Relaxed structures: RuCo2NiAl4

In RuCo2NiAl4, one Ni atom in 4 was replaced by Cu or Pd. All runs used one cell of 32 atoms, in which the atoms and the lattice relaxed.

RuCo2NiAl4 (C2), spin-polarized, relaxed in PBEsol:
{"group": "C2", "cell": {"a": 5.765, "b": 11.332, "c": 2.917, "beta": 90.01}, "sites": [["Al", "4c", 0.2404, 0.4997, 0], ["Al", "4c", 0.2493, 0.7505, 0.9999], ["Co", "2b", 0, 0.3765, 0.5], ["Co", "2b", 0, 0.6275, 0.5], ["Ni", "2b", 0, 0.8734, 0.5], ["Ru", "2b", 0, 0.1223, 0.5]]}

Cu substituting for Ni in RuCo2NiAl4 (C2), 1 in 4, spin-polarized, relaxed in PBEsol:
32
Lattice="2.9237 2.8932 5.6624 2.9237 2.8932 -5.6624 -5.8483 5.7875 0" pbc="T T T"
Co -1.462 5.787 -4.22
Co 1.461 5.787 -4.21
Al 0.001 4.343 -2.827
Al 2.924 4.341 -2.828
Al -2.9 7.249 -2.836
Al -0.001 7.233 -2.828
Co -1.462 2.894 -1.401
Co 1.463 2.895 -1.396
Ni -1.448 5.79 -1.438
Ni 1.461 5.787 -1.439
Co -1.463 8.681 -1.405
Co 1.46 8.679 -1.396
Al -0.024 1.524 0.009
Al -2.9 4.264 0.009
Al -0.001 4.288 -0.005
Al 2.925 4.285 -0.005
Al -2.899 7.315 0.01
Al -0.002 7.289 -0.005
Al 2.924 7.286 -0.005
Al -0.026 10.047 0.01
Ru -4.386 5.787 1.349
Co 1.461 2.893 1.442
Ru -1.463 5.791 1.389
Ru 1.461 5.787 1.375
Ru 4.386 5.783 1.389
Co -1.463 8.681 1.475
Al -0.002 4.337 2.836
Al 2.902 4.352 2.828
Al -2.949 7.219 2.826
Al 0.021 7.221 2.828
Ni 1.447 2.891 4.225
Cu -1.463 8.681 4.243
